SrYAl2Ga2 (Imm2)

This crystal was derived from SrYAl4 (F-43m) by replacing 50% of the Al by Ga in an ordered pattern.

The DFT code relaxed the cell in r2SCAN, with the DFT code's soft PAW datasets, plane waves to 500 eV, Gaussian smearing of 0.1 eV. A copy was also relaxed with the hybrid HSE06, PBEsol and the machine-learned potential SevenNet-l3i5.

Computing times, on virtual CPUs of a shared AMD EPYC server
Method | k-points | One run
r2SCAN | 8×8×8 | 73 s on 1 CPU
PBEsol | 8×8×8 | 50 s on 1 CPU
r2SCAN+D3(BJ) | 8×8×8 | 44 s on 1 CPU
HSE06 | 7×7×7 | 1.9 min on 4 CPUs
SevenNet-l3i5 | n/a | under 1 s on 1 CPU
One run is the wall time to compute the 6-atom cell from scratch, at fixed geometry with those k-points, plus any analysis of its bands, orbitals and charges, which differs between methods.

HSE06 tends to make a metal's bands too wide and its moments too large, so a GGA is often nearer to measurement. The density of states is a broadened average over interpolated bands, and can be 20% or more from the value at the Fermi level itself.

The crystal is orthorhombic (Imm2). Its primitive cell in POSCAR format:
SrYAl2Ga2
1.0
-3.968 -2.8683 -2.7807
0 -5.7366 0
-3.968 -2.8683 2.7807
Ga Al Sr Y
2 2 1 1
Direct
0.3751 0.8738 0.3751
0.3751 0.376 0.3751
0.3739 0.3765 0.873
0.873 0.3765 0.3739
0.0013 0.9987 0.0013
0.7515 0.7485 0.7515

Property | r2SCAN | HSE06 | PBEsol | SevenNet-l3i5
Formation energy (eV/atom) | −0.458 | −0.446 | −0.448 | −0.441
Volume per atom (Å³) | 21.10 | 21.34 | 20.60 | 21.55
Bulk modulus (GPa) | n/a | 63 | 66 | 63
Density of states within 0.4 eV of E_F (states/eV per atom) | 0.46 | 0.42 | 0.51 | n/a
Shear modulus (GPa) | n/a | n/a | 47 | 22
Debye temperature from elasticity (K) | n/a | n/a | 368 | 260

It has no band gap in r2SCAN. It has none in HSE06 either.

At 0 K, r2SCAN finds no imaginary vibration at the zone centre.